Relaxed structures: SnSb2Te4

Biaxial strain was applied to SnSb2Te4 in the (0001) plane. Positive strain is tensile. The atoms and the rest of the lattice relaxed, so that the only stress is the imposed one.

SnSb2Te4 (R-3m), -1.6% biaxial strain in the (0001) plane, relaxed in rev-vdW-DF2 (VASP):
{"group": "R-3m", "cell": {"a": 4.296, "c": 42.276}, "sites": [["Sb", "6c", 0, 0, 0.4263], ["Sn", "3a", 0, 0, 0], ["Te", "6c", 0, 0, 0.1334], ["Te", "6c", 0, 0, 0.2878]]}

SnSb2Te4 (R-3m), -0.8% biaxial strain in the (0001) plane, relaxed in rev-vdW-DF2 (VASP):
{"group": "R-3m", "cell": {"a": 4.331, "c": 41.899}, "sites": [["Sb", "6c", 0, 0, 0.4264], ["Sn", "3a", 0, 0, 0], ["Te", "6c", 0, 0, 0.1335], ["Te", "6c", 0, 0, 0.2877]]}

SnSb2Te4 (R-3m), +0.8% biaxial strain in the (0001) plane, relaxed in rev-vdW-DF2 (VASP):
{"group": "R-3m", "cell": {"a": 4.401, "c": 41.123}, "sites": [["Sb", "6c", 0, 0, 0.4268], ["Sn", "3a", 0, 0, 0], ["Te", "6c", 0, 0, 0.134], ["Te", "6c", 0, 0, 0.2875]]}

SnSb2Te4 (R-3m), +1.6% biaxial strain in the (0001) plane, relaxed in rev-vdW-DF2 (VASP):
{"group": "R-3m", "cell": {"a": 4.436, "c": 40.752}, "sites": [["Sb", "6c", 0, 0, 0.427], ["Sn", "3a", 0, 0, 0], ["Te", "6c", 0, 0, 0.1341], ["Te", "6c", 0, 0, 0.2874]]}

SnSb2Te4 (R-3m), +1.6% biaxial strain in the (0001) plane, other dimensions held, relaxed in rev-vdW-DF2 (VASP):
{"group": "R-3m", "cell": {"a": 4.436, "c": 41.526}, "sites": [["Sb", "6c", 0, 0, 0.4262], ["Sn", "3a", 0, 0, 0], ["Te", "6c", 0, 0, 0.1328], ["Te", "6c", 0, 0, 0.2878]]}
